Relaxed structures: BaIrRhB2

One point defect at a time was put into BaIrRhB2: Ba interstitial; Ir interstitial; H interstitial. The perfect cell has 25 atoms. Its lattice was held, and the atoms relaxed.

BaIrRhB2 (I-4m2), relaxed in PBEsol:
{"group": "I-4m2", "cell": {"a": 3.899, "c": 11.264}, "sites": [["B", "4e", 0, 0, 0.3197], ["Ba", "2a", 0, 0, 0], ["Ir", "2c", 0, 0.5, 0.25], ["Rh", "2d", 0, 0.5, 0.75]]}

A neutral Ba interstitial in BaIrRhB2 (I-4m2), 25-atom cell, relaxed in r2SCAN:
26
Lattice="-1.9622 5.8865 5.7245 -5.8865 -1.9622 -5.7245 -5.8865 -1.9622 5.7245" pbc="T T T"
Rh -7.855 -1.968 -2.818
Ir -5.886 -0.034 -2.849
Ba -11.458 -3.712 0.016
Ba -7.603 -0.348 0.011
Ba -4.172 0.28 0.011
B -9.834 -1.969 2.003
B -5.902 1.903 2.005
B -1.939 1.9 2.003
B -9.811 1.928 2.599
Ir -7.855 -1.957 2.831
Ir -3.918 1.888 2.831
Rh -5.921 3.886 2.827
Rh -9.804 -0.063 2.907
Rh -5.886 -0.034 2.875
Ir -7.815 1.937 2.897
B -3.924 3.89 3.035
B -11.791 -0.049 3.736
B -7.83 -0.04 3.73
B -3.942 -0.029 3.73
B -7.831 3.905 3.736
Ba -6.201 1.68 5.74
Ba -9.811 1.928 5.714
Ba -3.926 3.891 5.672
B -7.833 3.915 7.73
Rh -7.814 1.932 8.551
Ir -5.92 3.881 8.622

A neutral Ir interstitial in BaIrRhB2 (I-4m2), 25-atom cell, relaxed in r2SCAN:
26
Lattice="-1.9622 5.8865 5.7245 -5.8865 -1.9622 -5.7245 -5.8865 -1.9622 5.7245" pbc="T T T"
Ba -5.913 -1.877 -5.617
Rh -7.847 -1.932 -2.781
Ir -5.888 0.038 -2.798
B -5.899 -1.902 -2.054
Rh -9.868 -1.358 0.09
Ba -3.898 0.119 0.12
Ba -7.585 0.205 0.106
B -9.781 -1.983 2.061
B -9.803 1.994 2.183
B -1.993 2.001 2.249
B -5.905 -1.896 2.26
B -5.841 1.992 2.278
Ir -9.801 0.031 2.877
Ir -7.841 -1.932 3.004
Rh -5.883 0.042 3.042
Ir -7.84 2.009 2.955
Rh -5.883 3.962 2.991
Ir -3.915 1.998 3.069
B -11.718 0.04 3.681
B -7.889 0.041 3.72
B -3.922 3.964 3.745
B -3.894 -0.05 3.873
Ba -9.857 2.014 5.842
Ba -6.168 2.216 5.831
Rh -7.842 2.007 8.724
Ir -5.887 3.959 8.655

A neutral Ir interstitial in BaIrRhB2 (I-4m2), 25-atom cell, relaxed in PBEsol:
26
Lattice="-1.9495 5.8484 5.6318 -5.8484 -1.9495 -5.6318 -5.8484 -1.9495 5.6318" pbc="T T T"
Ba -5.881 -1.9 -5.527
Rh -7.784 -1.917 -2.76
Ir -5.836 0.042 -2.788
B -5.855 -1.879 -2.006
Rh -9.933 -1.374 0.095
Ba -3.899 0.127 0.116
Ba -7.567 0.16 0.103
B -9.677 -1.972 2.035
B -9.73 1.979 2.097
B -5.86 -1.875 2.21
B -5.798 1.974 2.218
B -1.976 1.997 2.167
Ir -9.726 0.033 2.833
Ir -7.783 1.999 2.904
Rh -5.831 3.936 2.949
Ir -7.777 -1.917 2.979
Rh -5.832 0.046 3.021
Ir -3.879 1.986 3.018
B -11.639 0.032 3.645
B -7.831 0.05 3.707
B -3.885 3.935 3.736
B -3.834 -0.042 3.804
Ba -9.802 1.996 5.748
Ba -6.164 2.249 5.736
Ir -5.836 3.934 8.512
Rh -7.785 1.996 8.582

A neutral H interstitial in BaIrRhB2 (I-4m2), 25-atom cell, relaxed in r2SCAN:
26
Lattice="-1.9622 5.8865 5.7245 -5.8865 -1.9622 -5.7245 -5.8865 -1.9622 5.7245" pbc="T T T"
Rh -7.852 -1.996 -2.903
Ir -5.887 -0.034 -2.861
Ba -3.908 -0.053 -0.013
Ba -7.865 -0.016 -0.013
B -9.811 1.928 1.885
B -9.817 -1.986 2.102
B -5.899 1.918 2.092
B -1.956 1.917 2.102
Ir -7.846 -1.987 2.847
Rh -9.808 -0.035 2.822
Ir -7.844 1.929 2.834
Ir -3.927 1.918 2.847
Rh -5.893 3.891 2.846
Rh -5.887 -0.034 2.864
B -3.924 3.89 3.525
B -3.914 -0.053 3.628
B -11.752 -0.023 3.618
B -7.859 -0.016 3.628
B -7.87 3.879 3.618
Ba -9.811 1.928 5.712
Ba -5.869 1.946 5.714
Ba -1.979 5.834 5.714
H -3.924 3.89 6.313
B -7.836 3.9 7.817
Rh -7.842 1.927 8.571
Ir -5.891 3.888 8.558

A neutral H interstitial in BaIrRhB2 (I-4m2), 25-atom cell, relaxed in PBEsol:
26
Lattice="-1.9495 5.8484 5.6318 -5.8484 -1.9495 -5.6318 -5.8484 -1.9495 5.6318" pbc="T T T"
Rh -7.8 -1.984 -2.853
Ir -5.848 -0.034 -2.814
Ba -3.879 -0.053 -0.012
Ba -7.817 -0.015 -0.012
Ba -7.815 3.845 -0.009
B -9.747 1.915 1.838
B -9.752 -1.977 2.037
B -5.858 1.907 2.031
B -1.944 1.908 2.037
Ir -7.796 -1.975 2.805
Rh -9.745 -0.034 2.779
Rh -5.848 -0.034 2.819
Ir -7.796 1.916 2.789
Ir -3.901 1.907 2.805
Rh -5.854 3.865 2.806
B -3.899 3.865 3.518
B -11.678 -0.024 3.585
B -7.809 -0.018 3.594
B -3.888 -0.05 3.594
B -7.816 3.854 3.586
Ba -9.747 1.915 5.623
Ba -5.831 1.935 5.622
H -3.899 3.865 6.155
B -7.789 3.873 7.663
Rh -7.792 1.915 8.438
Ir -5.85 3.864 8.421
